Relaxed structures: Ta5Nb6Pd

Films of Ta5Nb6Pd with (001) faces were cut to different thicknesses. Each has the bulk's composition, and bare surfaces. Indices refer to the conventional cell of the ordered crystal (Immm). On the cubic axes of the simpler crystal in which Pd and Ta aren't told apart, (001) is of the type {110}. The in-plane lattice was held at the bulk's, and all atoms relaxed.

Ta5Nb6Pd (Immm), relaxed in PBEsol:
{"group": "Immm", "cell": {"a": 4.654, "b": 6.506, "c": 13.718}, "sites": [["Nb", "4h", 0, 0.2519, 0.5], ["Nb", "8l", 0, 0.2482, 0.167], ["Pd", "2d", 0, 0.5, 0], ["Ta", "2a", 0, 0, 0], ["Ta", "4i", 0, 0, 0.3331], ["Ta", "4j", 0, 0.5, 0.3342]]}

The (001) surface of Ta5Nb6Pd (Immm), 6.9 Å film, relaxed in r2SCAN:
12
Lattice="4.7069 0 0 0 6.5585 0 0 0 17.584" pbc="T T F"
Ta 0 0 6.539
Nb 2.353 1.647 6.504
Nb 2.353 4.911 6.504
Ta 0 3.279 6.598
Pd 2.353 0 8.792
Nb 0 1.62 8.792
Ta 2.353 3.279 8.792
Nb 0 4.939 8.792
Ta 0 0 11.045
Ta 0 3.279 10.986
Nb 2.353 1.647 11.081
Nb 2.353 4.911 11.081

The (001) surface of Ta5Nb6Pd (Immm), 6.9 Å film, relaxed in PBEsol:
12
Lattice="4.6543 0.0001 0 0.0001 6.5056 0 0 0 17.584" pbc="T T F"
Ta 0 0 6.547
Nb 2.327 1.633 6.527
Nb 2.327 4.872 6.527
Ta 0 3.253 6.579
Pd 2.327 0 8.792
Nb 0 1.611 8.792
Ta 2.327 3.253 8.792
Nb 0 4.894 8.792
Ta 0 0 11.037
Ta 0 3.253 11.005
Nb 2.327 1.633 11.057
Nb 2.327 4.872 11.057

The (001) surface of Ta5Nb6Pd (Immm), 13.7 Å film, relaxed in r2SCAN:
24
Lattice="4.7069 0 0 0 6.5585 0 0 0 24.4431" pbc="T T F"
Ta 0 0 6.535
Nb 2.353 1.64 6.517
Nb 2.353 4.919 6.517
Ta 0 3.279 6.591
Pd 2.353 0 8.792
Nb 0 1.636 8.765
Ta 2.353 3.279 8.77
Nb 0 4.923 8.765
Ta 0 3.279 11.041
Ta 0 0 11.11
Nb 2.353 1.662 11.102
Nb 2.353 4.897 11.102
Nb 0 1.617 13.341
Ta 2.353 3.279 13.333
Nb 0 4.941 13.341
Ta 2.353 0 13.402
Ta 0 0 15.673
Nb 2.353 1.644 15.678
Pd 0 3.279 15.651
Nb 2.353 4.915 15.678
Ta 2.353 0 17.852
Nb 0 1.639 17.926
Ta 2.353 3.279 17.908
Nb 0 4.919 17.926

The (001) surface of Ta5Nb6Pd (Immm), 13.7 Å film, relaxed in PBEsol:
24
Lattice="4.6543 0.0001 0 0.0001 6.5056 0 0 0 24.4431" pbc="T T F"
Ta 0 0 6.563
Nb 2.327 1.622 6.553
Ta 0 3.253 6.59
Nb 2.327 4.883 6.553
Pd 2.327 0 8.816
Nb 0 1.626 8.78
Ta 2.327 3.253 8.787
Nb 0 4.88 8.78
Ta 0 0 11.105
Nb 2.327 1.648 11.104
Ta 0 3.253 11.052
Nb 2.327 4.858 11.104
Nb 0 1.605 13.339
Ta 2.327 3.253 13.338
Nb 0 4.9 13.339
Ta 2.327 0 13.392
Pd 0 3.253 15.627
Ta 0 0 15.656
Nb 2.327 1.627 15.663
Nb 2.327 4.879 15.663
Ta 2.327 0 17.854
Nb 0 1.63 17.89
Ta 2.327 3.253 17.88
Nb 0 4.875 17.89

The (001) surface of Ta5Nb6Pd (Immm), 20.6 Å film, relaxed in r2SCAN:
36
Lattice="4.7069 0 0 0 6.5585 0 0 0 31.3022" pbc="T T F"
Ta 0 0 6.518
Nb 2.353 1.64 6.504
Nb 2.353 4.918 6.504
Ta 0 3.279 6.575
Nb 0 1.634 8.746
Nb 0 4.924 8.746
Pd 2.353 0 8.778
Ta 2.353 3.279 8.753
Ta 0 3.279 11.03
Ta 0 0 11.086
Nb 2.353 1.661 11.082
Nb 2.353 4.897 11.082
Nb 0 1.628 13.344
Ta 2.353 3.279 13.333
Nb 0 4.931 13.344
Ta 2.353 0 13.371
Ta 0 0 15.651
Nb 2.353 1.626 15.651
Pd 0 3.279 15.651
Nb 2.353 4.932 15.651
Ta 2.353 0 17.931
Nb 0 1.628 17.958
Ta 2.353 3.279 17.969
Nb 0 4.931 17.958
Ta 0 0 20.216
Nb 2.353 1.661 20.22
Nb 2.353 4.897 20.22
Ta 0 3.279 20.272
Pd 2.353 0 22.525
Ta 2.353 3.279 22.549
Nb 0 1.634 22.556
Nb 0 4.924 22.556
Ta 0 3.279 24.727
Ta 0 0 24.785
Nb 2.353 1.64 24.798
Nb 2.353 4.918 24.798

The (001) surface of Ta5Nb6Pd (Immm), 20.6 Å film, relaxed in PBEsol:
36
Lattice="4.6543 0.0001 0 0.0001 6.5056 0 0 0 31.3022" pbc="T T F"
Ta 0 0 6.563
Nb 2.327 1.623 6.557
Ta 0 3.253 6.592
Nb 2.327 4.882 6.557
Pd 2.327 0 8.819
Nb 0 1.626 8.778
Ta 2.327 3.253 8.787
Nb 0 4.88 8.778
Ta 0 0 11.096
Nb 2.327 1.647 11.104
Ta 0 3.253 11.06
Nb 2.327 4.859 11.104
Ta 2.327 0 13.378
Nb 0 1.614 13.357
Ta 2.327 3.253 13.357
Nb 0 4.892 13.357
Ta 0 0 15.651
Nb 2.327 1.61 15.651
Pd 0 3.253 15.651
Nb 2.327 4.896 15.651
Ta 2.327 0 17.924
Nb 0 1.614 17.946
Ta 2.327 3.253 17.945
Nb 0 4.892 17.946
Ta 0 0 20.206
Nb 2.327 1.647 20.199
Ta 0 3.253 20.242
Nb 2.327 4.859 20.199
Pd 2.327 0 22.483
Nb 0 1.626 22.524
Ta 2.327 3.253 22.515
Nb 0 4.88 22.524
Ta 0 0 24.739
Nb 2.327 1.623 24.745
Ta 0 3.253 24.71
Nb 2.327 4.882 24.745
